Relaxed structures: Ti3VSi2C2

One point defect at a time was put into Ti3VSi2C2: C vacancy (next to 6 Ti); C vacancy (next to 3 Ti and 3 V); Ti vacancy (site 2 of 3). The perfect cell has 32 atoms. Its lattice was held, and the atoms relaxed.

Ti3VSi2C2 (P3m1), relaxed in r2SCAN:
{"group": "P3m1", "cell": {"a": 3.01, "c": 12.64}, "sites": [["C", "1b", "1/3", "2/3", 0.5069], ["C", "1b", "1/3", "2/3", 0.9975], ["Si", "1a", 0, 0, 0.2518], ["Si", "1c", "2/3", "1/3", 0.7433], ["Ti", "1a", 0, 0, 0.9037], ["Ti", "1c", "2/3", "1/3", 0.091], ["Ti", "1c", "2/3", "1/3", 0.4128], ["V", "1a", 0, 0, 0.593]]}

Ti3VSi2C2 (P3m1), relaxed in PBEsol:
{"group": "P3m1", "cell": {"a": 2.985, "c": 12.602}, "sites": [["C", "1c", "2/3", "1/3", 0.0024], ["C", "1c", "2/3", "1/3", 0.4932], ["Si", "1a", 0, 0, 0.7483], ["Si", "1b", "1/3", "2/3", 0.2565], ["Ti", "1a", 0, 0, 0.0959], ["Ti", "1b", "1/3", "2/3", 0.5872], ["Ti", "1b", "1/3", "2/3", 0.9091], ["V", "1a", 0, 0, 0.4074]]}

Ti3VSi2C2 (P3m1), relaxed in r2SCAN+D3(BJ)-ATM:
{"group": "P3m1", "cell": {"a": 2.999, "c": 12.604}, "sites": [["C", "1b", "1/3", "2/3", 0.0025], ["C", "1b", "1/3", "2/3", 0.4931], ["Si", "1a", 0, 0, 0.7482], ["Si", "1c", "2/3", "1/3", 0.2566], ["Ti", "1a", 0, 0, 0.0965], ["Ti", "1c", "2/3", "1/3", 0.5876], ["Ti", "1c", "2/3", "1/3", 0.9088], ["V", "1a", 0, 0, 0.4067]]}

A neutral C vacancy (next to 6 Ti) in Ti3VSi2C2 (P3m1), 32-atom cell, relaxed in r2SCAN:
{"group": "P3m1", "cell": {"a": 6.021, "c": 12.64}, "sites": [["C", "1a", 0, 0, 0.4929], ["C", "3d", 0.0004, 0.5002, 0.4931], ["C", "3d", 0.5001, 0.0003, 0.0025], ["Si", "1b", "1/3", "2/3", 0.7465], ["Si", "1c", "2/3", "1/3", 0.2581], ["Si", "3d", 0.1678, 0.3355, 0.2565], ["Si", "3d", 0.3358, 0.1679, 0.7483], ["Ti", "1b", "1/3", "2/3", 0.095], ["Ti", "1c", "2/3", "1/3", 0.586], ["Ti", "1c", "2/3", "1/3", 0.9105], ["Ti", "3d", 0.1665, 0.3329, 0.5877], ["Ti", "3d", 0.1706, 0.3412, 0.9066], ["Ti", "3d", 0.3411, 0.1706, 0.099], ["V", "1b", "1/3", "2/3", 0.4083], ["V", "3d", 0.3328, 0.1664, 0.4065]]}

A neutral C vacancy (next to 6 Ti) in Ti3VSi2C2 (P3m1), 32-atom cell, relaxed in PBEsol:
{"group": "P3m1", "cell": {"a": 5.969, "c": 12.602}, "sites": [["C", "1a", 0, 0, 0.4931], ["C", "3d", 0.0003, 0.5001, 0.4933], ["C", "3d", 0.5001, 0.0003, 0.0025], ["Si", "1b", "1/3", "2/3", 0.7468], ["Si", "1c", "2/3", "1/3", 0.2577], ["Si", "3d", 0.1673, 0.3347, 0.2562], ["Si", "3d", 0.3348, 0.1674, 0.7484], ["Ti", "1b", "1/3", "2/3", 0.0949], ["Ti", "1c", "2/3", "1/3", 0.5862], ["Ti", "1c", "2/3", "1/3", 0.9102], ["Ti", "3d", 0.1665, 0.333, 0.5875], ["Ti", "3d", 0.1703, 0.3405, 0.9071], ["Ti", "3d", 0.3405, 0.1702, 0.0982], ["V", "1b", "1/3", "2/3", 0.4084], ["V", "3d", 0.3329, 0.1665, 0.407]]}

A neutral C vacancy (next to 6 Ti) in Ti3VSi2C2 (P3m1), 32-atom cell, relaxed in r2SCAN+D3(BJ)-ATM:
{"group": "P3m1", "cell": {"a": 5.999, "c": 12.604}, "sites": [["C", "1a", 0, 0, 0.4929], ["C", "3d", 0.0003, 0.5002, 0.4931], ["C", "3d", 0.5001, 0.0003, 0.0025], ["Si", "1b", "1/3", "2/3", 0.7466], ["Si", "1c", "2/3", "1/3", 0.258], ["Si", "3d", 0.1677, 0.3354, 0.2564], ["Si", "3d", 0.3354, 0.1677, 0.7483], ["Ti", "1b", "1/3", "2/3", 0.0953], ["Ti", "1c", "2/3", "1/3", 0.5864], ["Ti", "1c", "2/3", "1/3", 0.9102], ["Ti", "3d", 0.1665, 0.3329, 0.5879], ["Ti", "3d", 0.1703, 0.3406, 0.9065], ["Ti", "3d", 0.3406, 0.1703, 0.0991], ["V", "1b", "1/3", "2/3", 0.408], ["V", "3d", 0.3329, 0.1664, 0.4062]]}

A neutral C vacancy (next to 3 Ti and 3 V) in Ti3VSi2C2 (P3m1), 32-atom cell, relaxed in r2SCAN:
{"group": "P3m1", "cell": {"a": 6.021, "c": 12.64}, "sites": [["C", "1a", 0, 0, 0.0026], ["C", "3d", 0.0002, 0.5001, 0.003], ["C", "3d", 0.5003, 0.0007, 0.4921], ["Si", "1b", "1/3", "2/3", 0.7484], ["Si", "1c", "2/3", "1/3", 0.2593], ["Si", "3d", 0.1617, 0.3235, 0.2576], ["Si", "3d", 0.3299, 0.165, 0.7477], ["Ti", "1b", "1/3", "2/3", 0.097], ["Ti", "1c", "2/3", "1/3", 0.5876], ["Ti", "1c", "2/3", "1/3", 0.9098], ["Ti", "3d", 0.1667, 0.3334, 0.9093], ["Ti", "3d", 0.1684, 0.3368, 0.5873], ["Ti", "3d", 0.3335, 0.1668, 0.0971], ["V", "1b", "1/3", "2/3", 0.4069], ["V", "3d", 0.347, 0.1735, 0.4043]]}

A neutral C vacancy (next to 3 Ti and 3 V) in Ti3VSi2C2 (P3m1), 32-atom cell, relaxed in PBEsol:
{"group": "P3m1", "cell": {"a": 5.969, "c": 12.602}, "sites": [["C", "1a", 0, 0, 0.0027], ["C", "3d", 0.5, 0, 0.0027], ["C", "3d", 0.5002, 0.0004, 0.4927], ["Si", "1b", "1/3", "2/3", 0.7485], ["Si", "1c", "2/3", "1/3", 0.2579], ["Si", "3d", 0.1639, 0.3279, 0.2572], ["Si", "3d", 0.3301, 0.1651, 0.7479], ["Ti", "1b", "1/3", "2/3", 0.096], ["Ti", "1c", "2/3", "1/3", 0.5878], ["Ti", "1c", "2/3", "1/3", 0.9097], ["Ti", "3d", "1/6", 0.3333, 0.9092], ["Ti", "3d", 0.1684, 0.3369, 0.5877], ["Ti", "3d", 0.3335, 0.1668, 0.0966], ["V", "1b", "1/3", "2/3", 0.408], ["V", "3d", 0.346, 0.173, 0.4047]]}

A neutral C vacancy (next to 3 Ti and 3 V) in Ti3VSi2C2 (P3m1), 32-atom cell, relaxed in r2SCAN+D3(BJ)-ATM:
{"group": "P3m1", "cell": {"a": 5.999, "c": 12.604}, "sites": [["C", "1a", 0, 0, 0.0026], ["C", "3d", 0.0001, 0.5001, 0.003], ["C", "3d", 0.5003, 0.0006, 0.4922], ["Si", "1b", "1/3", "2/3", 0.7483], ["Si", "1c", "2/3", "1/3", 0.2591], ["Si", "3d", 0.162, 0.324, 0.2575], ["Si", "3d", 0.3299, 0.165, 0.7478], ["Ti", "1b", "1/3", "2/3", 0.0972], ["Ti", "1c", "2/3", "1/3", 0.5878], ["Ti", "1c", "2/3", "1/3", 0.9095], ["Ti", "3d", 0.1667, 0.3334, 0.9091], ["Ti", "3d", 0.1682, 0.3363, 0.5875], ["Ti", "3d", 0.3336, 0.1668, 0.0973], ["V", "1b", "1/3", "2/3", 0.4068], ["V", "3d", 0.3462, 0.1731, 0.4043]]}

A neutral Ti vacancy (site 2 of 3) in Ti3VSi2C2 (P3m1), 32-atom cell, relaxed in r2SCAN:
{"group": "P3m1", "cell": {"a": 6.021, "c": 12.64}, "sites": [["C", "1b", "1/3", "2/3", 0.0057], ["C", "1b", "1/3", "2/3", 0.4926], ["C", "3d", 0.3226, 0.1613, 0.9994], ["C", "3d", 0.331, 0.1655, 0.4936], ["Si", "1a", 0, 0, 0.2545], ["Si", "1c", "2/3", "1/3", 0.7495], ["Si", "3d", 0.1726, 0.3451, 0.7495], ["Si", "3d", 0.5113, 0.0227, 0.2536], ["Ti", "1a", 0, 0, 0.5899], ["Ti", "1a", 0, 0, 0.9059], ["Ti", "3d", 0.0005, 0.5003, 0.587], ["Ti", "3d", 0.1649, 0.3298, 0.0948], ["Ti", "3d", 0.5028, 0.0056, 0.9145], ["V", "1c", "2/3", "1/3", 0.4089], ["V", "3d", 0.1668, 0.3336, 0.4065]]}

A neutral Ti vacancy (site 2 of 3) in Ti3VSi2C2 (P3m1), 32-atom cell, relaxed in PBEsol:
{"group": "P3m1", "cell": {"a": 5.969, "c": 12.602}, "sites": [["C", "1b", "1/3", "2/3", 0.0048], ["C", "1b", "1/3", "2/3", 0.4929], ["C", "3d", 0.3252, 0.1626, 0.0005], ["C", "3d", 0.3315, 0.1658, 0.4935], ["Si", "1a", 0, 0, 0.2543], ["Si", "1c", "2/3", "1/3", 0.7495], ["Si", "3d", 0.1702, 0.3404, 0.7496], ["Si", "3d", 0.5099, 0.0198, 0.2532], ["Ti", "1a", 0, 0, 0.589], ["Ti", "1a", 0, 0, 0.9073], ["Ti", "3d", 0.0005, 0.5002, 0.5871], ["Ti", "3d", 0.1653, 0.3306, 0.0946], ["Ti", "3d", 0.5026, 0.0052, 0.914], ["V", "1c", "2/3", "1/3", 0.4087], ["V", "3d", 0.1669, 0.3338, 0.4066]]}

A neutral Ti vacancy (site 2 of 3) in Ti3VSi2C2 (P3m1), 32-atom cell, relaxed in r2SCAN+D3(BJ)-ATM:
{"group": "P3m1", "cell": {"a": 5.999, "c": 12.604}, "sites": [["C", "1b", "1/3", "2/3", 0.0057], ["C", "1b", "1/3", "2/3", 0.4925], ["C", "3d", 0.3231, 0.1616, 0.9997], ["C", "3d", 0.3309, 0.1654, 0.4935], ["Si", "1a", 0, 0, 0.2545], ["Si", "1c", "2/3", "1/3", 0.7495], ["Si", "3d", 0.1723, 0.3446, 0.7495], ["Si", "3d", 0.5116, 0.0233, 0.2534], ["Ti", "1a", 0, 0, 0.5901], ["Ti", "1a", 0, 0, 0.906], ["Ti", "3d", 0.0005, 0.5003, 0.5872], ["Ti", "3d", 0.165, 0.3299, 0.0952], ["Ti", "3d", 0.5028, 0.0055, 0.9143], ["V", "1c", "2/3", "1/3", 0.4087], ["V", "3d", 0.1669, 0.3337, 0.4062]]}
